Crystal record: MgCd2Zn2O5 (I-4m2)

The starting structure is that of ZnO (F-43m), with 2/5 of the Zn replaced by Cd and 1/5 of the Zn replaced by Mg in one ordered arrangement.

Structure relaxed by r2SCAN in the program VASP. Also run on that structure: the hybrid HSE06 (VASP). Relaxed separately: PBEsol (VASP).

Computing times, on virtual CPUs of a shared AMD EPYC server
Method | k-points | One run
r2SCAN (VASP) | 8×8×8 | 3.2 min on 4 CPUs
PBEsol (VASP) | 8×8×8 | 2.4 min on 1 CPU
r2SCAN+rVV10 (VASP) | 8×8×8 | 9.2 min on 2 CPUs
SCAN+rVV10 (VASP) | 8×8×8 | 4.1 min on 12 CPUs
HSE06 (VASP) | 5×5×5 | 16 min on 16 CPUs
One run is the wall time to compute the 10-atom cell from scratch, at fixed geometry with those k-points, plus any analysis of its bands, orbitals and charges, which differs between methods.

Optical values are for the mean permittivity over polarisations, from direct transitions, broadened by 0.1 eV or more, and lack excitons, local fields and phonons. They have a k-mesh of their own (12×12×12), which can leave them a few per cent off. The onset of absorption is not the band gap. In tests on known crystals, it was typically 23% too low in PBEsol and 8% too low in r2SCAN. For HSE06 they come from the transitions of r2SCAN, all moved by the difference between the direct gaps, which can jump by a few tenths of an eV where that gap changes its k-point or its bands. In tests on transparent crystals, the index at 589 nm was typically 11% too high in PBEsol and 6% too high in r2SCAN, and 3 or 4% off with the hybrid HSE06.

The crystal is tetragonal (I-4m2). Its primitive cell in JSON:
{"lattice_angstrom": [[0.0, -3.3444, 0.0], [-3.3444, 0.0, 0.0], [1.6722, -1.6722, -12.0971]], "species": ["O", "O", "O", "O", "O", "Mg", "Zn", "Zn", "Cd", "Cd"], "fractional": [[0.0438, 0.4562, 0.9125], [0.4562, 0.0438, 0.0875], [0.8384, 0.6616, 0.3231], [0.25, 0.25, 0.5], [0.6616, 0.8384, 0.6769], [0.0, 0.0, 0.0], [0.7941, 0.2059, 0.4117], [0.2059, 0.7941, 0.5883], [0.6027, 0.3973, 0.7945], [0.3973, 0.6027, 0.2055]]}

Property | r2SCAN | HSE06 | PBEsol
Band gap (eV) | 0.82 | 1.93 | 0.36
Formation energy (eV/atom) | −1.692 | n/a | −1.521
Volume per atom (Å³) | 13.53 | n/a | 13.47
Onset of strong absorption (10 per μm), in eV | 2.59 | n/a | 2.16
Reflectance at 589 nm (%) | 13.0 | 16.2 | 14.3
Refractive index at 589 nm | 2.05 | 2.33 | 2.09

In r2SCAN the gap is direct; the valence edge is mainly O p; the conduction edge is mainly O s, Cd s and Zn s.

At 0 K, PBEsol finds no imaginary vibration at the zone centre.